Relaxed structures: LaSeF

Biaxial strain was applied to LaSeF in the (0001) plane. Positive strain is tensile. Indices refer to the conventional cell of the ordered crystal (P63/mmc). The atoms and the rest of the lattice relaxed, so that the only stress is the imposed one.

LaSeF (P63/mmc), relaxed in PBEsol (VASP):
{"group": "P6_3/mmc", "cell": {"a": 4.176, "c": 8.123}, "sites": [["F", "2d", "1/3", "2/3", 0.75], ["La", "2c", "1/3", "2/3", 0.25], ["Se", "2a", 0, 0, 0]]}

LaSeF (P63/mmc), -1% biaxial strain in the (0001) plane, relaxed in PBEsol (VASP):
{"group": "P6_3/mmc", "cell": {"a": 4.134, "c": 8.187}, "sites": [["F", "2d", "1/3", "2/3", 0.75], ["La", "2c", "1/3", "2/3", 0.25], ["Se", "2a", 0, 0, 0]]}

LaSeF (P63/mmc), +1% biaxial strain in the (0001) plane, relaxed in PBEsol (VASP):
{"group": "P6_3/mmc", "cell": {"a": 4.218, "c": 8.057}, "sites": [["F", "2d", "1/3", "2/3", 0.75], ["La", "2c", "1/3", "2/3", 0.25], ["Se", "2a", 0, 0, 0]]}

LaSeF (P63/mmc), +2% biaxial strain in the (0001) plane, relaxed in PBEsol (VASP):
{"group": "P6_3/mmc", "cell": {"a": 4.26, "c": 7.988}, "sites": [["F", "2d", "1/3", "2/3", 0.75], ["La", "2c", "1/3", "2/3", 0.25], ["Se", "2a", 0, 0, 0]]}

LaSeF (P63/mmc), +2% biaxial strain in the (0001) plane, relaxed in r2SCAN+D3(BJ) (GPAW):
{"group": "P6_3/mmc", "cell": {"a": 4.296, "c": 8.064}, "sites": [["F", "2d", "1/3", "2/3", 0.75], ["La", "2c", "1/3", "2/3", 0.25], ["Se", "2a", 0, 0, 0]]}

LaSeF (P63/mmc), +2% biaxial strain in the (0001) plane, other dimensions held, relaxed in PBEsol (VASP):
{"group": "P6_3/mmc", "cell": {"a": 4.26, "c": 8.123}, "sites": [["F", "2d", "1/3", "2/3", 0.75], ["La", "2c", "1/3", "2/3", 0.25], ["Se", "2a", 0, 0, 0]]}
